Hexagonal Hf2ZrTa3N6 from first principles

This crystal was modelled from ZrTaN2 (P-6m2; itself made from ZrN by substitution) by replacing 66.7% of the Zr by Hf in an ordered pattern.

How was it computed?
Structure relaxed by PBE in a DFT program. Relaxed separately: the machine-learned potential PET-OMAD-S.

Computing times, on virtual CPUs of a shared Intel Xeon (Granite Rapids) server
Method | k-points | One run
PBE | 6×6×5 | 54 s on 1 CPU
PET-OMAD-S | n/a | under 1 s on 1 CPU
One run is the wall time to compute the 12-atom cell from scratch, at fixed geometry with those k-points, plus any analysis of its bands, orbitals and charges, which differs between methods.

The density of states is a broadened average over interpolated bands, and can be 20% or more from the value at the Fermi level itself.

Where are the atoms?
Hexagonal, P-62m (No. 189), with a = 5.288 Å, c = 5.577 Å
N 6i (0, 0.3363, 0.240)
Hf 2d (1/3, 2/3, 1/2)
Zr 1b (0, 0, 1/2)
Ta 3f (0, 0.6679, 0)

What does the calculation predict?
Formation energy (eV/atom): PBE gives −1.335, PET-OMAD-S gives −1.619
Volume per atom (Å³): PBE gives 11.26, PET-OMAD-S gives 10.90
Bulk modulus (GPa): PBE gives 291, PET-OMAD-S gives 274
Density of states within 0.4 eV of E_F (states/eV per atom): PBE gives 0.35
Shear modulus (GPa): PBE gives 170, PET-OMAD-S gives 151

It has no band gap in PBE, and the states at the Fermi level are mainly Hf d, Ta d and Zr d.

What is known of its stability?
At 0 K, PBE finds no imaginary vibration at the zone centre.